Relaxed structures: SiGe

The amount of Ga in SiGe was varied, by putting it in place of one Si atom in cells of 54, 32 and 16 atoms. In each cell the atoms and the lattice relaxed.

Ga substituting for Si in SiGe (F-43m), 3.7% Ga, relaxed in PBEsol (GPAW):
{"group": "F-43m", "cell": {"a": 16.685}, "sites": [["Ga", "4a", 0, 0, 0], ["Ge", "4c", 0.25, 0.25, 0.25], ["Ge", "16e", 0.0833, 0.0833, 0.5833], ["Ge", "16e", 0.0839, 0.0839, 0.9161], ["Ge", "24g", 0.083, 0.25, 0.75], ["Ge", "48h", 0.0833, 0.0833, 0.2496], ["Si", "16e", 0.1666, 0.1666, 0.3334], ["Si", "16e", 0.1668, 0.1668, 0.6668], ["Si", "24f", 0, 0, 0.3331], ["Si", "48h", 0.0008, 0.1666, 0.8334]]}

Ga substituting for Si in SiGe (F-43m), 6.25% Ga, relaxed in PBEsol (GPAW):
{"group": "I-43m", "cell": {"a": 11.129}, "sites": [["Ga", "2a", 0, 0, 0], ["Ge", "8c", 0.1263, 0.1263, 0.8737], ["Ge", "24g", 0.1243, 0.1243, 0.3744], ["Si", "6b", 0, 0, 0.5], ["Si", "24g", 0.0014, 0.2505, 0.7495]]}

Ga substituting for Si in SiGe (F-43m), 12.5% Ga, relaxed in PBEsol (GPAW):
{"group": "F-43m", "cell": {"a": 11.148}, "sites": [["Ga", "4a", 0, 0, 0], ["Ge", "16e", 0.1252, 0.1252, 0.3748], ["Ge", "16e", 0.1255, 0.1255, 0.8745], ["Si", "4b", 0, 0, 0.5], ["Si", "24g", 0.0016, 0.25, 0.75]]}
